Computed properties of MoCo2Ni (P4/mmm)

This crystal was modelled from WCo2Ni (P4/mmm) by replacing W by Mo.

We optimised the atoms and lattice with plane-wave PBEsol in VASP, keeping the symmetry. We then ran the hybrid HSE06 (VASP) on the result. For comparison we relaxed it with the machine-learned potential PET-OMat-S and r2SCAN (VASP).

Computing times, on virtual CPUs of a shared Intel Xeon server
Method | k-points | One run
PBEsol (VASP) | 10×10×10 | not given
r2SCAN (VASP) | 10×10×10 | not given
MS1 (VASP) | 10×10×10 | not given
HSE06 (VASP) | 10×10×10 | not given
RPA@PBEsol (VASP) | n/a | not given
PET-OMat-S | n/a | under 1 s on 1 CPU
PBEsol+DMFT (w2dynamics) | 18×18×18 | 22 min on 8 CPUs
One run is the wall time to compute the 4-atom cell from scratch, at fixed geometry with those k-points, plus any analysis of its bands, orbitals and charges, which differs between methods. HSE06 (VASP) takes its exact exchange from every second k-point along each axis. The RPA's time for a cell covers about twenty starts of its program, on the primitive cell and several k-meshes, which count as one run. DMFT's k-points and times are for primitive cells, which can have fewer atoms, and one run covers its bands and all the iterations of its loop.

The properties listed below are for a state with no moment on Co or Ni. The Fermi velocity is from interpolated bands, which at times puts it 10 to 20% too low. HSE06 tends to make a metal's bands too wide and its moments too large, so a GGA is often nearer to measurement. The density of states is a broadened average over interpolated bands, and can be 20% or more from the value at the Fermi level itself. A review of the runs doubts the density of states, as the average over energy may be far from the value at the Fermi level itself, and can even change the other way.

{"space_group": "P4/mmm (No. 123)", "abc_angstrom": [3.601, 3.601, 3.461], "angles": [90, 90, 90], "sites": [["Co", "2e", 0, 0.5, 0.5], ["Ni", "1c", 0.5, 0.5, 0], ["Mo", "1a", 0, 0, 0]]}

At 0 K, PBEsol in the program GPAW finds no imaginary vibration at the zone centre. The RPA's numerical error is about 5 meV per atom in a crystal with a clear gap and 15 in one without (40 in a magnetic metal), or at times three times that, so it doesn't resolve smaller differences. Its formation energies count from magnetic elements whose own energies can be 0.1 to 0.2 eV per atom off. In RPA@PBEsol (VASP), at the PBEsol geometry and so with some strain energy, this crystal's formation energy from the elements is 0.113 eV/atom.

Property | PBEsol | HSE06 | PET-OMat-S | r2SCAN
Formation energy (eV/atom) | −0.033 | n/a | 0.012 | 0.154
Volume per atom (Å³) | 11.22 | n/a | 11.61 | 11.36
Bulk modulus (GPa) | 280 | n/a | 232 | 274
Density of states at E_F (states/eV per atom) | 0.83 | 0.35 | n/a | 0.80
Shear modulus (GPa) | 134 | n/a | 108 | 129
Debye temperature from elasticity (K) | 541 | n/a | 489 | 532
Highest phonon at Γ (cm⁻¹) | n/a | n/a | 239 | n/a
Mean Fermi velocity (10⁵ m/s) | 2.2 | 4.3 | n/a | 2.2

It has no band gap in PBEsol, and the states at the Fermi level are mainly Co d, Mo d and Ni d. It has none in HSE06 either. The force field EAM has no result, as it relaxes the crystal to another structure. Dynamical mean-field theory (PBEsol+DMFT in w2dynamics; U = 7.3 eV and J = 0.88 eV on Co d; U = 3.2 eV and J = 0.53 eV on Mo d; U = 8.5 eV and J = 0.93 eV on Ni d) describes the paramagnet at 600 K. Such results depend on U and J. The paramagnet is a Fermi liquid. It has a mass enhancement of 1.3 and no large unscreened d moment.